Relaxed structures: TiPd2Sn

The outermost plane of Pd on both faces of a (100) film of TiPd2Sn was replaced by Ni, Rh or Pt. The film has 16 atoms in its cell. They relaxed, at the in-plane lattice that an earlier step gave it.

A (100) film of TiPd2Sn, about 8 Å thick ({110} on the underlying tetragonal axes), relaxed in PBEsol:
16
Lattice="4.2534 0 0 0 7.1478 0 0 0 19.3801" pbc="T T F"
Sn 2.127 0 6.339
Pd 0 1.932 6.645
Ti 2.127 3.574 6.568
Pd 0 5.216 6.645
Ti 0 0 8.519
Pd 2.127 1.811 8.553
Pd 2.127 5.337 8.553
Sn 0 3.574 8.773
Sn 2.127 0 10.607
Pd 0 1.763 10.827
Pd 0 5.385 10.827
Ti 2.127 3.574 10.862
Pd 2.127 1.642 12.735
Pd 2.127 5.506 12.735
Ti 0 0 12.812
Sn 0 3.574 13.041

A (100) film of TiPd2Sn, about 8 Å thick ({110} on the underlying tetragonal axes), with Ni for the outermost Pd, spin-polarized, relaxed in PBEsol:
16
Lattice="4.2534 0 0 0 7.1478 0 0 0 19.7022" pbc="T T F"
Sn 2.127 0 6.522
Ti 2.127 3.574 6.834
Ni 0 1.604 7.052
Ni 0 5.544 7.052
Sn 0 3.574 8.729
Ti 0 0 8.795
Pd 2.127 1.697 8.776
Pd 2.127 5.45 8.776
Pd 0 1.877 10.927
Ti 2.127 3.574 10.907
Pd 0 5.271 10.927
Sn 2.127 0 10.973
Ni 2.127 1.97 12.651
Ni 2.127 5.178 12.651
Ti 0 0 12.868
Sn 0 3.574 13.18

A (100) film of TiPd2Sn, about 8 Å thick ({110} on the underlying tetragonal axes), with Rh for the outermost Pd, spin-polarized, relaxed in PBEsol:
16
Lattice="4.2534 0 0 0 7.1478 0 0 0 19.7022" pbc="T T F"
Sn 2.127 0 6.439
Ti 2.127 3.574 6.771
Rh 0 1.635 6.924
Rh 0 5.513 6.924
Ti 0 0 8.711
Pd 2.127 1.733 8.801
Sn 0 3.574 8.768
Pd 2.127 5.414 8.801
Sn 2.127 0 10.934
Pd 0 1.841 10.902
Pd 0 5.307 10.902
Ti 2.127 3.574 10.991
Rh 2.127 1.939 12.779
Rh 2.127 5.209 12.779
Ti 0 0 12.932
Sn 0 3.574 13.264

A (100) film of TiPd2Sn, about 8 Å thick ({110} on the underlying tetragonal axes), with Pt for the outermost Pd, relaxed in PBEsol:
16
Lattice="4.2534 0 0 0 7.1478 0 0 0 19.7022" pbc="T T F"
Sn 2.127 0 6.444
Ti 2.127 3.574 6.653
Pt 0 1.945 6.818
Pt 0 5.203 6.818
Ti 0 0 8.606
Pd 2.127 1.832 8.737
Pd 2.127 5.316 8.737
Sn 0 3.574 8.973
Sn 2.127 0 10.73
Pd 0 1.742 10.965
Pd 0 5.406 10.965
Ti 2.127 3.574 11.096
Pt 2.127 1.629 12.884
Pt 2.127 5.519 12.884
Ti 0 0 13.049
Sn 0 3.574 13.258
